Computed properties of MnSnN2 (C2/m)

The starting structure is that of ScN (Fm-3m), with Sc replaced by equal parts of Mn and Sn in one ordered arrangement.

How was it computed?
The geometry is from PBE (VASP, 520 eV cutoff) under symmetry constraints. Single-point runs followed with r2SCAN (VASP). Values from the machine-learned potential MACE-MPA-0 follow a separate relaxation.

Computing times, on virtual CPUs of a shared server
Method | k-points | One run
PBE (VASP) | 12×8×8 | 2.6 min on 12 CPUs
r2SCAN (VASP) | 12×8×8 | 4.6 min on 12 CPUs
MACE-MPA-0 | n/a | under 1 s on 1 CPU
One run is the wall time to compute the 8-atom cell from scratch, at fixed geometry with those k-points, plus any analysis of its bands, orbitals and charges, which differs between methods.

The relaxed crystal lies within 0.1 Å of the higher symmetry R-3m. In a test of crystals so near a higher symmetry, about one in twenty had stopped over 1 meV per atom short of its minimum. The formation energy's elemental references include antiferromagnetic fcc Mn. Bulk MnSnN2 was computed with one antiparallel order, which can lower its symmetry. At its relaxed geometry under PBE, the parallel order ends about 110 meV per magnetic atom higher, and no other order was tried.

Where are the atoms?
data_MnSnN2
_symmetry_space_group_name_H-M 'C2/m'
_symmetry_Int_Tables_number 12
_cell_length_a 5.543
_cell_length_b 3.234
_cell_length_c 5.614
_cell_angle_alpha 90
_cell_angle_beta 108.88
_cell_angle_gamma 90
loop_
_atom_site_label
_atom_site_fract_x
_atom_site_fract_y
_atom_site_fract_z
N1 0.7445 0 0.2391
Mn1 0 0.5 0.5
Sn1 0 0 0

What does the calculation predict?
Band gap (eV): PBE gives 0.00, r2SCAN gives 0.16
Formation energy (eV/atom): PBE gives 0.279, MACE-MPA-0 gives 0.241
Volume per atom (Å³): PBE gives 11.90, MACE-MPA-0 gives 12.01
Bulk modulus (GPa): MACE-MPA-0 gives 123

It has no band gap in PBE. In GPAW, PBE gives a formation energy of 0.332 eV/atom. Local-orbital PBE in the program SIESTA disagrees on the formation energy, giving 0.071 eV/atom.

What is known of its stability?
At 0 K, MACE-MPA-0 finds no imaginary vibration in a supercell of 16 atoms. In PBE it is unstable against its elements.